Crystal record: Hf3ZrPd8 (Immm)

This crystal was modelled from TiPd2 (I4/mmm) by replacing Ti by Hf, then replacing 25% of the Hf by Zr in an ordered pattern.

How was it computed?
The geometry is from r2SCAN (500 eV cutoff) under symmetry constraints. Values from PBEsol and the machine-learned potential PET-MAD-S 1.6 follow a separate relaxation.

Computing times, on virtual CPUs of a shared AMD EPYC server
Method | k-points | One run
r2SCAN | 7×7×7 | 76 s on 2 CPUs
PBEsol | 7×7×7 | 1.8 min on 1 CPU
PET-MAD-S 1.6 | n/a | under 1 s on 1 CPU
One run is the wall time to compute the 12-atom cell from scratch, at fixed geometry with those k-points, plus any analysis of its bands, orbitals and charges, which differs between methods.

The density of states is a broadened average over interpolated bands, and can be 20% or more from the value at the Fermi level itself.

Where are the atoms?
The crystal is orthorhombic (Immm). Its primitive cell in extended XYZ format, in Å:
12
Lattice="-3.4174 -3.4174 0 1.7055 -5.1228 4.3496 -1.7055 5.1228 4.3496" pbc="T T T"
Zr 0 0 0
Hf -1.702 1.702 4.35
Hf -1.709 -1.709 4.35
Hf -1.715 -5.119 4.35
Pd -1.709 -1.709 7.293
Pd -3.406 -0.011 2.941
Pd 0 0 2.948
Pd -0.011 -3.406 2.941
Pd -0.011 -3.406 5.758
Pd -1.709 -1.709 1.406
Pd -3.406 -0.011 5.758
Pd 0 0 5.751

What does the calculation predict?
Property | r2SCAN | PBEsol | PET-MAD-S 1.6
Formation energy (eV/atom) | −0.815 | −0.795 | −0.809
Volume per atom (Å³) | 16.92 | 16.56 | 16.85
Bulk modulus (GPa) | n/a | n/a | 152
Density of states within 0.4 eV of E_F (states/eV per atom) | 0.51 | 0.55 | n/a

It has no band gap in r2SCAN.

What is known of its stability?
At 0 K, r2SCAN finds no imaginary vibration at the zone centre, though PBEsol finds almost no stiffness against one strain.